Crystal record: La2CrRhO6 (R-3)

La2CrRhO6 was built from La2CoRhO6 (R-3) by replacing Co by Cr.

How was it computed?
Our DFT code relaxed the cell in PBEsol, with our DFT code's soft PAW datasets, plane waves to 420 eV, Gaussian smearing of 0.1 eV. That geometry also served for the hybrid HSE06 (VASP). A copy was also relaxed with the machine-learned potential CHGNet 0.3.0.

Computing times, on virtual CPUs of a shared AMD EPYC server
Method | k-points | One run
PBEsol (our DFT code) | 7×7×7 | 70 s on 1 CPU
r2SCAN (our DFT code) | 7×7×7 | 69 s on 1 CPU
HSE06 (VASP) | 4×4×4 | not given
CHGNet 0.3.0 | n/a | under 1 s on 1 CPU
PBEsol+DMFT (w2dynamics) | 8×8×8 | not given
One run is the wall time to compute the 10-atom cell from scratch, at fixed geometry with those k-points, plus any analysis of its bands, orbitals and charges, which differs between methods. DMFT's k-points and times are for primitive cells, which can have fewer atoms, and one run covers its bands and all the iterations of its loop.

Bulk La2CrRhO6 was computed with parallel spins. At its relaxed geometry under PBEsol, the lower of two antiparallel starts ends within 15 meV per magnetic atom, so the true order is left open.

Where are the atoms?
Trigonal, R-3 (No. 148, hexagonal axes), with a = 5.605 Å, c = 12.975 Å
O 18f (0.0840, 0.3238, 0.0832)
Cr 3a (0, 0, 0)
Rh 3b (0, 0, 1/2)
La 6c (0, 0, 0.2503)

Cr has 6 O at 1.96 Å; Rh has 6 O at 2.03 Å.

What does the calculation predict?
Property | Method and value
Band gap (eV) | PBEsol gives 0.56, HSE06 gives 2.92
Formation energy (eV/atom) | PBEsol gives −2.507
Spin moment per atom (μB) | PBEsol gives 0.30, HSE06 gives 0.30
Volume per atom (Å³) | PBEsol gives 11.77, CHGNet 0.3.0 gives 12.51
Bulk modulus (GPa) | PBEsol gives 198
Harmonic-mean hole mass (m_e) | PBEsol gives 1.78

In PBEsol the valence edge is mainly Cr d and O p; the conduction edge is mainly Rh d and Cr d. The hybrid HSE06 in our DFT code has no result, as its electronic state failed the program's own checks. Dynamical mean-field theory (PBEsol+DMFT in w2dynamics; U = 5.7 eV and J = 0.7 eV on Cr d; U = 4.5 eV and J = 0.67 eV on Rh d; a static U of 8 eV on O p; no 4f states) describes the paramagnet at 600 K. Such results depend on U and J, and a gap is typically 0.6 eV off. The paramagnet is an insulator, whose states are 76% Cr and Rh d just below the gap and 84% just above. It has a gap of about 1.9 eV and unscreened d moments of up to 2.9 μB.

What is known of its stability?
At 0 K, PBEsol finds no imaginary vibration at the zone centre, though CHGNet 0.3.0 finds it unstable, with imaginary vibration at the zone centre (down to 68i cm⁻¹).